Relaxed structures: Ga2Al2P3As

Films of Ga2Al2P3As with (11-20) faces were cut to different thicknesses. Each has the bulk's composition, and bare surfaces. The in-plane lattice was held at the bulk's, and all atoms relaxed.

Ga2Al2P3As (R3m), relaxed in PBE (VASP):
{"group": "R3m", "cell": {"a": 3.934, "c": 38.54}, "sites": [["Al", "3a", 0, 0, 0.0007], ["Al", "3a", 0, 0, 0.4981], ["As", "3a", 0, 0, 0.1875], ["Ga", "3a", 0, 0, 0.2519], ["Ga", "3a", 0, 0, 0.7493], ["P", "3a", 0, 0, 0.4364], ["P", "3a", 0, 0, 0.6872], ["P", "3a", 0, 0, 0.9389]]}

The (11-20) surface of Ga2Al2P3As (R3m), 3.9 Å film, relaxed in PBE (VASP):
16
Lattice="13.0461 0 0 -1.1864 6.7102 0 0 0 14.9671" pbc="T T F"
As 5.255 1.9 6.153
P 8.819 0.185 6.348
P 1.658 3.61 6.349
P 11.174 5.261 6.346
Al 6.647 0.188 7.236
Ga 3.021 1.885 7.182
Al -0.509 3.581 7.242
Ga 9.001 5.2 7.222
Al 0.084 0.226 7.725
Ga 9.594 1.845 7.745
Al 6.054 3.543 7.731
Ga 2.428 5.24 7.785
P 2.252 0.254 8.619
P 11.767 1.906 8.621
P 8.226 3.54 8.619
As 4.662 5.255 8.814

The (11-20) surface of Ga2Al2P3As (R3m), 5.9 Å film, relaxed in PBE (VASP):
24
Lattice="13.0461 0 0 -1.1864 6.7102 0 0 0 16.9342" pbc="T T F"
As 5.348 2.137 6.186
P 8.946 0.422 6.322
P 1.728 3.771 6.318
P 11.271 5.445 6.346
Al 6.673 0.192 6.834
Ga 2.999 1.867 6.854
Al -0.525 3.543 6.898
Ga 9.003 5.223 6.88
P 2.254 0.257 8.467
Ga 9.41 1.483 8.467
P 11.789 1.919 8.467
Al 5.882 3.094 8.467
P 8.235 3.596 8.467
Ga 2.185 4.823 8.467
As 4.662 5.261 8.467
Al 11.754 6.5 8.467
Al -0.525 3.543 10.036
Al 6.673 0.192 10.1
Ga 2.999 1.867 10.08
Ga 9.003 5.223 10.054
P 8.946 0.422 10.612
P 1.728 3.771 10.616
P 11.271 5.445 10.589
As 5.348 2.137 10.749

The (11-20) surface of Ga2Al2P3As (R3m), 7.9 Å film, relaxed in PBE (VASP):
32
Lattice="13.0461 0 0 -1.1864 6.7102 0 0 0 18.9014" pbc="T T F"
As 5.338 2.129 6.115
P 8.958 0.43 6.334
P 1.73 3.775 6.335
P 11.274 5.444 6.336
Al 6.693 0.262 6.923
Ga 3.03 1.913 6.951
Al -0.501 3.597 7.023
Ga 9.032 5.266 6.982
Al 5.921 3.199 8.283
Ga 9.444 1.559 8.382
Ga 2.244 4.913 8.371
Al 11.787 6.583 8.353
P 2.275 0.309 8.505
P 11.811 1.97 8.541
P 8.26 3.649 8.501
As 4.699 5.329 8.52
P 8.854 0.293 10.4
As 5.292 1.974 10.381
P 1.682 3.664 10.396
P 11.217 5.325 10.36
Ga 2.837 1.558 10.531
Al 12.38 3.228 10.548
Ga 8.851 4.915 10.519
Al 5.328 6.554 10.619
Al 0.092 0.242 11.879
Ga 9.625 1.911 11.919
Al 6.1 3.617 11.978
Ga 2.437 5.268 11.95
P 2.323 0.42 12.566
P 11.867 2.089 12.566
P 8.365 3.785 12.568
As 4.745 5.484 12.786

The (11-20) surface of Ga2Al2P3As (R3m), 9.8 Å film, relaxed in PBE (VASP):
40
Lattice="13.0461 0 0 -1.1864 6.7102 0 0 0 20.8685" pbc="T T F"
As 5.353 2.177 6.132
P 8.98 0.466 6.343
P 1.742 3.803 6.347
P 11.294 5.481 6.37
Al 6.706 0.29 6.869
Ga 3.041 1.938 6.938
Al -0.49 3.616 7.002
Ga 9.045 5.297 6.974
Al 5.93 3.219 8.325
Ga 9.452 1.568 8.422
Ga 2.241 4.917 8.411
As 4.693 5.339 8.422
Al 11.792 6.594 8.416
P 2.282 0.315 8.481
P 11.811 1.977 8.498
P 8.272 3.659 8.478
P 8.89 0.344 10.434
Ga 2.864 1.59 10.434
As 5.32 2.036 10.434
Al 12.388 3.262 10.434
P 1.697 3.703 10.434
Ga 8.867 4.944 10.434
P 11.242 5.379 10.434
Al 5.358 6.607 10.434
P 2.282 0.315 12.388
Ga 9.452 1.568 12.446
P 11.811 1.977 12.371
P 8.272 3.659 12.39
As 4.693 5.339 12.446
Al 5.93 3.219 12.543
Ga 2.241 4.917 12.457
Al 11.792 6.594 12.453
Ga 3.041 1.938 13.93
Al -0.49 3.616 13.867
Ga 9.045 5.297 13.895
Al 6.706 0.29 13.999
P 8.98 0.466 14.525
P 1.742 3.803 14.521
P 11.294 5.481 14.498
As 5.353 2.177 14.736
